Relaxed structures: ScZr3Sn2

One point defect at a time was put into ScZr3Sn2: Zr vacancy (8-fold site); Sn vacancy; C interstitial. The perfect cell has 24 atoms. Its lattice was held, and the atoms relaxed.

A neutral Zr vacancy (8-fold site) in ScZr3Sn2 (P-4m2), 24-atom cell, relaxed in r2SCAN:
{"group": "I-4m2", "cell": {"a": 8.366, "c": 15.822}, "sites": [["Sc", "8g", 0.2218, 0.2218, 0], ["Sn", "8i", 0, 0.2476, 0.1457], ["Sn", "8i", 0, 0.2547, 0.6318], ["Zr", "2b", 0, 0, 0.5], ["Zr", "4f", 0, 0.5, 0.0069], ["Zr", "8i", 0, 0.248, 0.3309], ["Zr", "8i", 0, 0.2525, 0.819]]}

A neutral Zr vacancy (8-fold site) in ScZr3Sn2 (P-4m2), 24-atom cell, relaxed in PBEsol:
{"group": "I-4m2", "cell": {"a": 8.234, "c": 15.784}, "sites": [["Sc", "8g", 0.2202, 0.2202, 0], ["Sn", "8i", 0, 0.2477, 0.1467], ["Sn", "8i", 0, 0.2568, 0.6302], ["Zr", "2b", 0, 0, 0.5], ["Zr", "4f", 0, 0.5, 0.0087], ["Zr", "8i", 0, 0.2459, 0.3305], ["Zr", "8i", 0, 0.2523, 0.8163]]}

A neutral Zr vacancy (8-fold site) in ScZr3Sn2 (P-4m2), 24-atom cell, relaxed in r2SCAN+SOC:
{"group": "I-4m2", "cell": {"a": 8.37, "c": 15.808}, "sites": [["Sc", "8g", 0.2219, 0.2219, 0], ["Sn", "8i", 0, 0.2477, 0.1457], ["Sn", "8i", 0, 0.2545, 0.6319], ["Zr", "2b", 0, 0, 0.5], ["Zr", "4f", 0, 0.5, 0.0066], ["Zr", "8i", 0, 0.2483, 0.331], ["Zr", "8i", 0, 0.2525, 0.8194]]}

A neutral Sn vacancy in ScZr3Sn2 (P-4m2), 24-atom cell, relaxed in r2SCAN:
23
Lattice="0 8.3662 0 -8.3662 0 0 4.1831 4.1831 7.9108" pbc="T T T"
Sc 0 4.21 0.004
Sc 0 8.339 0.004
Sn -6.29 4.18 2.187
Sn -2.076 4.18 2.187
Sn -6.29 8.369 2.187
Sn -2.076 8.369 2.187
Zr -4.183 2.092 2.751
Zr -4.183 6.275 2.754
Zr 0 6.275 2.764
Zr 0 2.092 3
Zr -2.123 4.198 5.171
Zr 2.123 4.198 5.171
Zr -2.123 8.351 5.171
Zr 2.123 8.351 5.171
Sn -4.183 6.275 5.72
Sn 0 6.275 5.679
Sn -4.183 10.458 5.695
Zr -2.024 10.458 7.829
Zr 2.024 10.458 7.829
Sc 0 4.187 7.894
Zr -2.068 6.275 7.893
Zr 2.068 6.275 7.893
Sc 0 8.363 7.894

A neutral Sn vacancy in ScZr3Sn2 (P-4m2), 24-atom cell, relaxed in PBEsol:
23
Lattice="0 8.2345 0 -8.2345 0 0 4.1172 4.1172 7.8921" pbc="T T T"
Sc 0 4.155 0
Sc 0 8.196 0
Sn -6.196 4.113 2.175
Sn -2.039 4.113 2.175
Sn -6.196 8.239 2.175
Sn -2.039 8.239 2.175
Zr -4.117 2.059 2.772
Zr -4.117 6.176 2.776
Zr 0 6.176 2.783
Zr 0 2.059 3.056
Zr -2.08 4.123 5.134
Zr 2.08 4.123 5.134
Zr -2.08 8.229 5.134
Zr 2.08 8.229 5.134
Sn -4.117 6.176 5.707
Sn 0 6.176 5.665
Sn -4.117 10.293 5.691
Zr -1.96 10.293 7.803
Zr 1.96 10.293 7.803
Sc 0 4.139 7.876
Zr -2.036 6.176 7.871
Zr 2.036 6.176 7.871
Sc 0 8.213 7.876

A neutral Sn vacancy in ScZr3Sn2 (P-4m2), 24-atom cell, relaxed in r2SCAN+SOC:
23
Lattice="0 8.3697 0 -8.3697 0 0 4.1849 4.1849 7.9039" pbc="T T T"
Sc 0 4.216 0.005
Sc 0 8.338 0.005
Sn -6.293 4.184 2.185
Sn -2.077 4.184 2.185
Sn -6.293 8.371 2.185
Sn -2.077 8.371 2.185
Zr -4.185 2.092 2.746
Zr -4.185 6.277 2.75
Zr 0 6.277 2.763
Zr 0 2.092 2.993
Zr -2.121 4.2 5.169
Zr 2.121 4.2 5.169
Zr -2.121 8.354 5.169
Zr 2.121 8.354 5.169
Sn -4.185 6.277 5.715
Sn 0 6.277 5.675
Sn -4.185 10.462 5.688
Zr -2.016 10.462 7.815
Zr 2.016 10.462 7.815
Sc 0 4.194 7.891
Zr -2.072 6.277 7.886
Zr 2.072 6.277 7.886
Sc 0 8.361 7.891

A neutral C interstitial in ScZr3Sn2 (P-4m2), 24-atom cell, relaxed in r2SCAN:
25
Lattice="0 8.3662 0 -8.3662 0 0 4.1831 4.1831 7.9108" pbc="T T T"
Zr -6.191 2.099 0.031
Zr -2.008 2.117 0.007
Sc -8.28 4.183 0.018
Sc -4.102 4.183 0.018
Zr -2.008 6.249 0.007
Zr -6.191 6.268 0.031
Sc -8.316 8.366 0.026
Sc -4.066 8.366 0.026
Sn -2.008 4.183 2.219
Sn -2.008 8.366 2.222
Sn -6.191 4.183 2.26
Sn -6.191 8.366 2.282
Zr -4.118 2.069 2.757
Zr 0.102 2.069 2.757
Zr -4.118 6.297 2.757
Zr 0.102 6.297 2.757
Zr -2.008 4.183 5.198
Zr 2.175 4.183 5.197
Zr -2.008 8.366 5.155
Zr 2.175 8.366 5.212
Sn -4.115 6.298 5.713
Sn 0.099 6.298 5.713
Sn -4.115 10.434 5.713
Sn 0.099 10.434 5.713
C -2.008 4.183 7.409

A neutral C interstitial in ScZr3Sn2 (P-4m2), 24-atom cell, relaxed in PBEsol:
25
Lattice="0 8.2345 0 -8.2345 0 0 4.1172 4.1172 7.8921" pbc="T T T"
Zr -6.094 2.08 0.027
Zr -1.976 2.095 0.011
Sc -8.156 4.117 0.022
Sc -4.031 4.117 0.022
Zr -1.976 6.14 0.011
Zr -6.094 6.154 0.027
Sc -8.197 8.234 0.019
Sc -3.99 8.234 0.019
Sn -1.976 4.117 2.218
Sn -6.094 8.234 2.248
Sn -1.976 8.234 2.211
Sn -6.094 4.117 2.253
Zr -4.051 2.039 2.777
Zr 0.098 2.039 2.777
Zr -4.051 6.195 2.777
Zr 0.098 6.195 2.777
Zr -1.976 8.234 5.123
Zr -1.976 4.117 5.168
Zr 2.141 4.117 5.161
Zr 2.141 8.234 5.161
Sn -4.049 6.196 5.709
Sn 0.097 6.196 5.709
Sn -4.049 10.273 5.709
Sn 0.097 10.273 5.709
C -1.976 4.117 7.383

A neutral C interstitial in ScZr3Sn2 (P-4m2), 24-atom cell, relaxed in r2SCAN+SOC:
25
Lattice="0 8.3697 0 -8.3697 0 0 4.1849 4.1849 7.9039" pbc="T T T"
Zr -6.194 2.099 0.032
Zr -2.009 2.117 0.001
Sc -8.282 4.185 0.017
Sc -4.105 4.185 0.017
Zr -6.194 6.271 0.032
Zr -2.009 6.253 0.001
Sc -8.318 8.37 0.028
Sc -4.07 8.37 0.028
Sn -2.009 4.185 2.215
Sn -2.009 8.37 2.22
Sn -6.194 4.185 2.26
Sn -6.194 8.37 2.283
Zr -4.122 2.069 2.753
Zr 0.105 2.069 2.753
Zr -4.122 6.301 2.753
Zr 0.105 6.301 2.753
Zr -2.009 4.185 5.194
Zr 2.176 4.185 5.197
Zr -2.009 8.37 5.153
Zr 2.176 8.37 5.211
Sn -4.115 6.301 5.708
Sn 0.098 6.301 5.708
Sn -4.115 10.438 5.708
Sn 0.098 10.438 5.708
C -2.009 4.185 7.401
